Relaxed structures: In6GaAlP8

One point defect at a time was put into In6GaAlP8: In vacancy (site 2 of 6); Li interstitial. The perfect cell has 48 atoms. Its lattice was held, and the atoms relaxed.

In6GaAlP8 (R3m), relaxed in r2SCAN+rVV10:
{"group": "R3m", "cell": {"a": 4.084, "c": 80.246}, "sites": [["Al", "3a", 0, 0, 0.5012], ["Ga", "3a", 0, 0, 0.2487], ["In", "3a", 0, 0, 0.1273], ["In", "3a", 0, 0, 0.375], ["In", "3a", 0, 0, 0.6226], ["In", "3a", 0, 0, 0.7511], ["In", "3a", 0, 0, 0.8749], ["In", "3a", 0, 0, 0.9988], ["P", "3a", 0, 0, 0.0957], ["P", "3a", 0, 0, 0.2194], ["P", "3a", 0, 0, 0.3433], ["P", "3a", 0, 0, 0.4718], ["P", "3a", 0, 0, 0.5908], ["P", "3a", 0, 0, 0.7195], ["P", "3a", 0, 0, 0.843], ["P", "3a", 0, 0, 0.9671]]}

A neutral In vacancy (site 2 of 6) in In6GaAlP8 (R3m), 48-atom cell, relaxed in r2SCAN:
47
Lattice="-6.1462 -3.5485 0 6.1462 -3.5485 0 2.0487 1.1828 26.8311" pbc="T T T"
In 0 -7.077 0.217
In -2.031 -3.558 0.217
In 2.032 -3.558 0.218
P -1.841 -3.668 2.751
P 1.842 -3.668 2.751
P 6.146 -3.309 2.751
In -2.048 -1.183 3.477
In 2.049 -1.182 3.477
P 0 -4.732 6.021
P -2.049 -1.183 6.06
P 2.049 -1.183 6.06
Ga 2.029 -5.903 6.717
Ga 0 -2.389 6.717
Ga 4.117 -2.355 6.718
P 2.043 -5.911 9.11
P 0 -2.373 9.11
P 4.102 -2.363 9.11
In -2.048 -3.549 10.012
In 2.047 -3.549 10.013
In 6.146 -3.548 10.012
P -2.051 -3.548 12.598
P 2.05 -3.548 12.599
P 0 -0.002 12.598
Al -0.001 -4.732 13.293
Al -2.049 -1.183 13.296
Al 2.048 -1.183 13.296
P -0.001 -4.732 15.665
P -2.048 -1.183 15.668
P 2.048 -1.182 15.668
In 2.048 -5.913 16.583
In 0.001 -2.367 16.583
In 4.096 -2.366 16.583
P 2.048 -5.912 19.14
P 0.002 -2.367 19.14
P 4.096 -2.367 19.14
In -2.049 -3.549 20.053
In 2.049 -3.549 20.066
In 0 0 20.053
P -2.048 -3.548 22.609
P 2.049 -3.548 22.626
P 0 0 22.609
In -0.006 -4.735 23.538
In -2.042 -1.186 23.538
In 2.049 -1.175 23.538
P -0.008 -4.736 26.091
P -2.04 -1.187 26.091
P 2.049 -1.173 26.091

A neutral In vacancy (site 2 of 6) in In6GaAlP8 (R3m), 48-atom cell, relaxed in PBEsol:
47
Lattice="-6.1214 -3.5342 0 6.1214 -3.5342 0 2.0405 1.1781 26.706" pbc="T T T"
In 0 -7.044 0.253
In -2.019 -3.546 0.253
In 2.019 -3.546 0.253
P 0 -6.76 2.778
P -1.774 -3.689 2.778
P 1.777 -3.686 2.778
In -2.039 -1.179 3.445
In 2.04 -1.177 3.445
P 0 -4.712 5.883
P -2.04 -1.178 6.018
P 2.041 -1.178 6.018
Ga 2.008 -5.872 6.65
Ga 0 -2.393 6.65
Ga 4.113 -2.338 6.651
P 2.032 -5.885 9.04
P 0 -2.366 9.04
P 4.089 -2.351 9.04
In -2.042 -3.534 9.945
In 2.042 -3.534 9.946
In 0 -0.002 9.945
P -2.043 -3.533 12.524
P 2.042 -3.533 12.525
P 0 -0.003 12.524
Al -0.001 -4.713 13.215
Al -2.04 -1.178 13.22
Al 2.04 -1.178 13.22
P -0.001 -4.713 15.591
P -2.04 -1.179 15.595
P 2.04 -1.177 15.595
In 2.04 -5.888 16.508
In 0.001 -2.358 16.508
In 4.08 -2.357 16.508
P 2.04 -5.887 19.059
P 0.003 -2.358 19.059
P 4.078 -2.358 19.059
In -2.041 -3.534 19.972
In 2.04 -3.534 19.989
In 0 0 19.972
P -2.04 -3.534 22.52
P 2.041 -3.534 22.542
P 0 0 22.52
In -0.008 -4.717 23.453
In -2.032 -1.183 23.453
In 2.04 -1.169 23.453
P -0.012 -4.719 25.997
P -2.029 -1.185 25.998
P 2.041 -1.164 25.998

A neutral Li interstitial in In6GaAlP8 (R3m), 48-atom cell, relaxed in r2SCAN:
49
Lattice="-6.1462 -3.5485 0 6.1462 -3.5485 0 2.0487 1.1828 26.8311" pbc="T T T"
In -2.087 -3.571 0.041
In 2.007 -3.576 0.041
In 6.101 -3.571 0.041
P -2.081 -3.567 2.596
P 2.007 -3.584 2.596
P 6.095 -3.567 2.596
In 2.007 -1.207 3.432
In -0.042 -4.756 3.501
In -2.091 -1.207 3.501
P 2.006 -1.207 6.01
P -0.042 -4.756 6.066
P -2.091 -1.207 6.066
Ga 2.008 -5.899 6.716
Ga -0.073 -2.408 6.715
Ga 4.09 -2.408 6.716
Li 2.006 -1.207 8.399
P -4.14 -2.401 9.132
P -0.033 -2.385 9.132
P 4.046 -2.385 9.132
In -2.058 -3.554 10.123
In 2.005 -3.613 10.123
In 6.069 -3.554 10.123
P -2.086 -3.57 12.658
P 2.007 -3.579 12.658
P 6.099 -3.57 12.658
Al -0.041 -4.755 13.328
Al -2.09 -1.207 13.328
Al 2.008 -1.207 13.311
P -0.041 -4.755 15.674
P -2.09 -1.207 15.674
P 2.008 -1.207 15.661
In -4.139 -2.392 16.563
In -0.039 -2.388 16.563
In 4.054 -2.389 16.563
P -4.139 -2.391 19.105
P -0.041 -2.389 19.105
P 4.055 -2.389 19.105
In -2.09 -3.572 19.997
In 2.007 -3.573 19.998
In -0.042 -0.024 19.998
P -2.09 -3.572 22.542
P 2.007 -3.573 22.544
P -0.042 -0.024 22.544
In -0.042 -4.755 23.435
In -2.091 -1.208 23.435
In 2.007 -1.207 23.434
P -0.044 -4.754 25.985
P -2.091 -1.21 25.985
P 2.009 -1.206 25.984

A neutral Li interstitial in In6GaAlP8 (R3m), 48-atom cell, relaxed in PBEsol:
49
Lattice="-6.1214 -3.5342 0 6.1214 -3.5342 0 2.0405 1.1781 26.706" pbc="T T T"
In -2.079 -3.556 0.041
In 1.998 -3.563 0.041
In 6.076 -3.557 0.041
P -2.071 -3.552 2.583
P 1.998 -3.571 2.584
P 6.068 -3.552 2.584
In 1.998 -1.202 3.41
In -0.042 -4.737 3.487
In -2.083 -1.203 3.487
P -0.042 -4.737 6.04
P -2.083 -1.202 6.04
P 1.998 -1.202 5.977
Ga 2 -5.881 6.683
Ga -0.069 -2.396 6.682
Ga 4.069 -2.396 6.683
Li 1.998 -1.203 8.368
P -4.124 -2.385 9.091
P -0.039 -2.379 9.09
P 4.034 -2.379 9.091
In 1.996 -3.592 10.078
In -2.056 -3.543 10.077
In 6.05 -3.544 10.078
P -2.076 -3.554 12.601
P 2.001 -3.563 12.602
P 6.077 -3.555 12.602
Al 2.001 -1.201 13.241
Al -0.039 -4.735 13.258
Al -2.08 -1.201 13.258
P -0.04 -4.735 15.602
P -2.081 -1.201 15.602
P 2 -1.201 15.589
In -4.122 -2.382 16.486
In -0.039 -2.378 16.486
In 4.038 -2.379 16.486
P -4.123 -2.381 19.016
P -0.041 -2.38 19.016
P 4.038 -2.38 19.016
In -2.082 -3.558 19.903
In 1.999 -3.559 19.904
In -0.042 -0.024 19.904
P -2.082 -3.558 22.437
P 1.999 -3.559 22.439
P -0.042 -0.024 22.439
In -0.043 -4.736 23.326
In -2.083 -1.203 23.326
In 1.999 -1.202 23.325
P -0.045 -4.735 25.864
P -2.083 -1.205 25.864
P 2.001 -1.201 25.863

A neutral Li interstitial in In6GaAlP8 (R3m), 48-atom cell, relaxed in r2SCAN+rVV10:
49
Lattice="-6.1255 -3.5366 0 6.1255 -3.5366 0 2.0418 1.1789 26.7485" pbc="T T T"
In -2.08 -3.558 0.044
In 2 -3.565 0.044
In 6.08 -3.559 0.044
P -2.073 -3.555 2.589
P 2 -3.573 2.589
P 6.073 -3.555 2.589
In 2 -1.203 3.421
In -0.042 -4.74 3.494
In -2.084 -1.203 3.494
P -0.043 -4.74 6.05
P -2.085 -1.203 6.05
P 1.999 -1.204 5.989
Ga 2.001 -5.882 6.691
Ga -0.073 -2.4 6.69
Ga 4.074 -2.4 6.691
Li 1.999 -1.204 8.373
P -4.127 -2.391 9.1
P -0.035 -2.378 9.1
P 4.033 -2.378 9.1
In 1.998 -3.6 10.091
In -2.052 -3.542 10.09
In 6.049 -3.543 10.091
P -2.078 -3.558 12.618
P 2.001 -3.566 12.618
P 6.079 -3.558 12.618
Al -0.04 -4.739 13.284
Al -2.082 -1.202 13.284
Al 2.002 -1.202 13.267
P -0.041 -4.739 15.625
P -2.083 -1.202 15.625
P 2.001 -1.202 15.612
In -4.125 -2.384 16.514
In -0.039 -2.38 16.514
In 4.04 -2.38 16.514
P -4.125 -2.382 19.046
P -0.04 -2.381 19.046
P 4.041 -2.381 19.046
In -2.083 -3.56 19.937
In 2.001 -3.561 19.938
In -0.042 -0.024 19.938
P -2.083 -3.56 22.474
P 2.001 -3.561 22.476
P -0.041 -0.024 22.476
In -0.042 -4.739 23.365
In -2.083 -1.203 23.365
In 2.001 -1.203 23.364
P -0.044 -4.738 25.906
P -2.084 -1.206 25.906
P 2.003 -1.201 25.905
